Relaxed structures: Hf2MnPd9

In Hf2MnPd9, one Hf atom in 4 was replaced by Sc or Nb. All runs used one cell of 24 atoms, in which the atoms and the lattice relaxed.

Hf2MnPd9 (P4/mmm), spin-polarized, relaxed in r2SCAN:
{"group": "P4/mmm", "cell": {"a": 3.968, "c": 11.822}, "sites": [["Hf", "2g", 0, 0, 0.3274], ["Mn", "1a", 0, 0, 0], ["Pd", "1c", 0.5, 0.5, 0], ["Pd", "2e", 0, 0.5, 0.5], ["Pd", "2h", 0.5, 0.5, 0.3336], ["Pd", "4i", 0, 0.5, 0.1659]]}

Hf2MnPd9 (P4/mmm), spin-polarized, relaxed in PBEsol:
{"group": "P4/mmm", "cell": {"a": 3.936, "c": 11.721}, "sites": [["Hf", "2g", 0, 0, 0.3274], ["Mn", "1a", 0, 0, 0], ["Pd", "1c", 0.5, 0.5, 0], ["Pd", "2e", 0, 0.5, 0.5], ["Pd", "2h", 0.5, 0.5, 0.3326], ["Pd", "4i", 0, 0.5, 0.164]]}

Sc substituting for Hf in Hf2MnPd9 (P4/mmm), 1 in 4, spin-polarized, relaxed in r2SCAN:
{"group": "I4mm", "cell": {"a": 5.605, "c": 23.665}, "sites": [["Hf", "2a", 0, 0, 0.3357], ["Hf", "2a", 0, 0, 0.664], ["Hf", "2a", 0, 0, 0.8353], ["Mn", "2a", 0, 0, 0.0003], ["Mn", "2a", 0, 0, 0.5004], ["Pd", "4b", 0, 0.5, 0.1668], ["Pd", "4b", 0, 0.5, 0.3334], ["Pd", "4b", 0, 0.5, 0.4998], ["Pd", "8c", 0.2493, 0.2493, 0.7504], ["Pd", "8c", 0.2493, 0.2493, 0.5825], ["Pd", "8c", 0.2498, 0.2498, 0.9171], ["Sc", "2a", 0, 0, 0.1641]]}

Sc substituting for Hf in Hf2MnPd9 (P4/mmm), 1 in 4, spin-polarized, relaxed in PBEsol:
{"group": "I4mm", "cell": {"a": 5.558, "c": 23.439}, "sites": [["Hf", "2a", 0, 0, 0.3357], ["Hf", "2a", 0, 0, 0.664], ["Hf", "2a", 0, 0, 0.8352], ["Mn", "2a", 0, 0, 0.0005], ["Mn", "2a", 0, 0, 0.5007], ["Pd", "4b", 0, 0.5, 0.1662], ["Pd", "4b", 0, 0.5, 0.334], ["Pd", "4b", 0, 0.5, 0.4999], ["Pd", "8c", 0.2495, 0.2495, 0.7503], ["Pd", "8c", 0.2496, 0.2496, 0.5815], ["Pd", "8c", 0.2498, 0.2498, 0.9182], ["Sc", "2a", 0, 0, 0.1641]]}

Nb substituting for Hf in Hf2MnPd9 (P4/mmm), 1 in 4, spin-polarized, relaxed in r2SCAN:
{"group": "I4mm", "cell": {"a": 5.598, "c": 23.629}, "sites": [["Hf", "2a", 0, 0, 0.3368], ["Hf", "2a", 0, 0, 0.6642], ["Hf", "2a", 0, 0, 0.8365], ["Mn", "2a", 0, 0, 0.4998], ["Mn", "2a", 0, 0, 0.9997], ["Nb", "2a", 0, 0, 0.1624], ["Pd", "4b", 0, 0.5, 0.0005], ["Pd", "4b", 0, 0.5, 0.1668], ["Pd", "4b", 0, 0.5, 0.3326], ["Pd", "8c", 0.2479, 0.2479, 0.0843], ["Pd", "8c", 0.2482, 0.2482, 0.2489], ["Pd", "8c", 0.2499, 0.2499, 0.917]]}

Nb substituting for Hf in Hf2MnPd9 (P4/mmm), 1 in 4, spin-polarized, relaxed in PBEsol:
{"group": "I4mm", "cell": {"a": 5.554, "c": 23.423}, "sites": [["Hf", "2a", 0, 0, 0.3367], ["Hf", "2a", 0, 0, 0.6641], ["Hf", "2a", 0, 0, 0.8365], ["Mn", "2a", 0, 0, 0.4999], ["Mn", "2a", 0, 0, 0.9997], ["Nb", "2a", 0, 0, 0.1625], ["Pd", "4b", 0, 0.5, 0.0005], ["Pd", "4b", 0, 0.5, 0.1663], ["Pd", "4b", 0, 0.5, 0.3331], ["Pd", "8c", 0.2478, 0.2478, 0.0834], ["Pd", "8c", 0.2482, 0.2482, 0.2489], ["Pd", "8c", 0.2499, 0.2499, 0.9178]]}
